Orthorhombic RbLaCrO4 from first principles

The starting structure is that of KNdTiO4 (Pbcm), with Ti replaced by Cr, Nd replaced by La, and K replaced by Rb.

Method
VASP relaxed the atoms and the lattice in PBE+U, with PBE PAW potentials (O, Cr_pv, Rb_sv, La), a 520 eV cutoff, Gaussian smearing of 0.05 eV, U = 3.7 eV on Cr d and 2×4×4 k-points along the computed cell's own vectors. r2SCAN was run once at that geometry, with no U, from the same starting spins. Its potential for Cr has the 3p shell in the core. The spins are collinear and spin–orbit coupling is left out, so no moment has an orbital part. An atom's moment is the part within a sphere round it, so the atoms' moments needn't add up to the cell's. In a test, such moments on V to Ni lay typically 0.2 to 0.4 μB from measured ordered moments. In a test, a search of spin orders like the one below ended with antiparallel spins for three in four known antiferromagnets, and with parallel ones for seven in eight ferromagnets.

Computing times, on virtual CPUs of a shared Intel Xeon server
Method | k-points | Work | Runs | Total CPU time
PBE+U (VASP) | 2×4×4 | 1 cell of 28 atoms, relaxed | 9 | 10 h
r2SCAN (VASP) | 2×4×4 | 1 cell of 28 atoms, fixed geometry | 1 | 3.2 h
A total includes any relaxation, mostly from another method's geometry, and further runs for band edges, spin states, other properties or references, whose cells and meshes can differ.

The relaxed crystal lies within 0.1 Å of the higher symmetry P4/nmm. In a test of crystals so near a higher symmetry, about one in twenty had stopped over 1 meV per atom short of its minimum. The PBE+U formation energy is against the pure elements, each relaxed by the same method but with no U on Cr. It includes the fitted corrections of Wang et al. (2021) that the Materials Project uses: −0.687 eV for each O and −1.999 eV for each Cr. In a test on known compounds, such values lay typically 0.05 eV per atom from measured enthalpies, and over 0.18 in one case of ten. It doesn't show whether the crystal is stable against other compounds.

Results
Net spin moment of the 28-atom cell: PBE+U gives 0.00 μB, r2SCAN gives 0.00 μB
Formation energy: PBE+U gives −2.665 eV/atom
Volume: PBE+U gives 14.85 Å³ per atom

In PBE+U the state given has antiparallel spins that cancel, and a gap at the computed k-points. Its spins started with sizes of 4 μB on Cr. The crystal was first relaxed from a start with parallel spins, and two other patterns of signs were then tried at that geometry. The lower lay 8 meV per atom of Cr below the first state, so it was relaxed in its turn and is the one given. The first had parallel spins, with a net moment of 8.00 μB for this cell. So small a difference leaves the true order open. The relaxation kept the symmetry of the atoms and their starting spins. Any distortions of under 0.02 Å were then averaged out.

Structure
The crystal is orthorhombic (Pbcm). Its 28-atom cell in JSON:
{"lattice_angstrom": [[13.4763, 0.0, 0.0], [0.0, 5.5464, 0.0], [0.0, 0.0, 5.563]], "species": ["O", "O", "O", "O", "O", "O", "O", "O", "O", "O", "O", "O", "O", "O", "O", "O", "Cr", "Cr", "Cr", "Cr", "Rb", "Rb", "Rb", "Rb", "La", "La", "La", "La"], "fractional": [[0.9278, 0.5025, 0.25], [0.0722, 0.4975, 0.75], [0.0722, 0.0025, 0.25], [0.9278, 0.9975, 0.75], [0.7817, 0.75, 0.0], [0.2183, 0.25, 0.0], [0.2183, 0.25, 0.5], [0.7817, 0.75, 0.5], [0.3687, 0.9987, 0.25], [0.6313, 0.0013, 0.75], [0.6313, 0.4987, 0.25], [0.3687, 0.5013, 0.75], [0.2173, 0.75, 0.0], [0.7827, 0.25, 0.0], [0.7827, 0.25, 0.5], [0.2173, 0.75, 0.5], [0.7608, 0.4998, 0.25], [0.2392, 0.5002, 0.75], [0.2392, 0.9998, 0.25], [0.7608, 0.0002, 0.75], [0.3985, 0.4991, 0.25], [0.6015, 0.5009, 0.75], [0.6015, 0.9991, 0.25], [0.3985, 0.0009, 0.75], [0.8955, 0.999, 0.25], [0.1045, 0.001, 0.75], [0.1045, 0.499, 0.25], [0.8955, 0.501, 0.75]]}

Spin moments in μB, in the same order of atoms:
PBE+U: −0.01 −0.01 0.01 0.01 0.00 0.00 0.00 0.00 0.10 0.10 −0.10 −0.10 0.00 0.00 0.00 0.00 2.08 2.08 −2.08 −2.08 −0.01 −0.01 0.01 0.01 0.00 0.00 0.00 0.00
r2SCAN: −0.01 −0.01 0.01 0.01 0.00 0.00 0.00 0.00 0.12 0.12 −0.12 −0.12 0.00 0.00 0.00 0.00 2.03 2.03 −2.04 −2.04 0.00 0.00 0.00 0.00 0.00 0.00 0.00 0.00